Computed properties of MgB2Te4 (I4/m)

This crystal was built from MgB2S4 (I4/m) by replacing S by Te.

We optimised the atoms and lattice with plane-wave r2SCAN in VASP, keeping the symmetry. For comparison we relaxed it with the hybrid HSE06 (VASP), PBEsol (VASP) and the machine-learned potential SevenNet-l3i5.

Computing times, on virtual CPUs of a shared Intel Xeon server
Method | k-points | One run
r2SCAN (VASP) | 6×6×6 | not given
r2SCAN (GPAW) | 6×6×6 | 2.3 min on 4 CPUs
PBEsol (VASP) | 6×6×6 | not given
TASK (GPAW) | 6×6×6 | 4.2 min on 2 CPUs
LMBJ (VASP) | 6×6×6 | not given
B3LYP (VASP) | 3×3×3 | not given
HSE06 (VASP) | 3×3×3 | not given
SevenNet-l3i5 | n/a | under 1 s on 1 CPU
One run is the wall time to compute the 7-atom cell from scratch, at fixed geometry with those k-points, plus any analysis of its bands, orbitals and charges, which differs between methods. Semilocal runs correct the energies, forces and stresses of B3LYP (VASP) and HSE06 (VASP) for a coarse k-mesh, and a single run's time leaves them out.

Spin-orbit coupling is left out of the properties listed below, though the crystal holds Te. The HSE06 k-mesh is coarse, which can put its gap about 0.05 eV off.

{"space_group": "I4/m (No. 87)", "abc_angstrom": [7.826, 7.826, 6.103], "angles": [90, 90, 90], "sites": [["B", "4d", 0, 0.5, 0.25], ["Mg", "2a", 0, 0, 0], ["Te", "8h", 0.1502, 0.3423, 0]]}

Mg has 4 Te at 2.93 Å; B has 4 Te at 2.29 Å.

At 0 K, PBEsol finds no imaginary vibration at the zone centre.

Band gap (eV): r2SCAN gives 0.14, HSE06 gives 0.54, PBEsol gives 0.00
Formation energy (eV/atom): r2SCAN gives −0.013, HSE06 gives −0.019, PBEsol gives 0.069, SevenNet-l3i5 gives 0.090
Volume per atom (Å³): r2SCAN gives 26.70, HSE06 gives 26.38, PBEsol gives 25.15, SevenNet-l3i5 gives 27.95
Bulk modulus (GPa): r2SCAN gives 27, PBEsol gives 28, SevenNet-l3i5 gives 26
Harmonic-mean electron mass (m_e): HSE06 gives 0.342
Harmonic-mean hole mass (m_e): HSE06 gives 0.39
Shear modulus (GPa): r2SCAN gives 17, PBEsol gives 16, SevenNet-l3i5 gives 13
Debye temperature from elasticity (K): r2SCAN gives 205, PBEsol gives 195, SevenNet-l3i5 gives 181
Highest TO phonon at Γ (cm⁻¹): PBEsol gives 632, SevenNet-l3i5 gives 621